Relaxed structures: Ca2Sn4BiSb3

Hydrostatic pressure was applied to Ca2Sn4BiSb3. The atoms and the lattice relaxed at each pressure.

Ca2Sn4BiSb3 (Pm), at 2 GPa, relaxed in PBEsol (VASP):
{"group": "Pm", "cell": {"a": 4.49, "b": 4.537, "c": 13.035, "beta": 99.84}, "sites": [["Bi", "1b", 0.7495, 0.5, 0.4998], ["Ca", "1a", 0.8464, 0, 0.6906], ["Ca", "1b", 0.1536, 0.5, 0.3092], ["Sb", "1a", 0.2509, 0, 0.5001], ["Sb", "1a", 0.6375, 0, 0.2766], ["Sb", "1b", 0.3625, 0.5, 0.7236], ["Sn", "1a", 0.0483, 0, 0.1006], ["Sn", "1a", 0.453, 0, 0.901], ["Sn", "1b", 0.5464, 0.5, 0.0983], ["Sn", "1b", 0.9519, 0.5, 0.9002]]}

Ca2Sn4BiSb3 (Pm), at 4 GPa, relaxed in PBEsol (VASP):
{"group": "Pm", "cell": {"a": 4.444, "b": 4.502, "c": 12.848, "beta": 99.88}, "sites": [["Bi", "1b", 0.7495, 0.5, 0.5], ["Ca", "1a", 0.8469, 0, 0.692], ["Ca", "1b", 0.1531, 0.5, 0.3079], ["Sb", "1a", 0.2507, 0, 0.5], ["Sb", "1a", 0.639, 0, 0.279], ["Sb", "1b", 0.361, 0.5, 0.7212], ["Sn", "1a", 0.0487, 0, 0.1013], ["Sn", "1a", 0.4537, 0, 0.9017], ["Sn", "1b", 0.5459, 0.5, 0.0977], ["Sn", "1b", 0.9515, 0.5, 0.8993]]}

Ca2Sn4BiSb3 (Pm), at 8 GPa, relaxed in PBEsol (VASP):
{"group": "Pm", "cell": {"a": 4.383, "b": 4.426, "c": 12.563, "beta": 99.99}, "sites": [["Bi", "1b", 0.7496, 0.5, 0.4999], ["Ca", "1a", 0.8475, 0, 0.6936], ["Ca", "1b", 0.1525, 0.5, 0.3064], ["Sb", "1a", 0.2507, 0, 0.5001], ["Sb", "1a", 0.6406, 0, 0.2817], ["Sb", "1b", 0.3594, 0.5, 0.7184], ["Sn", "1a", 0.049, 0, 0.1019], ["Sn", "1a", 0.4538, 0, 0.9019], ["Sn", "1b", 0.5458, 0.5, 0.0974], ["Sn", "1b", 0.9511, 0.5, 0.8986]]}
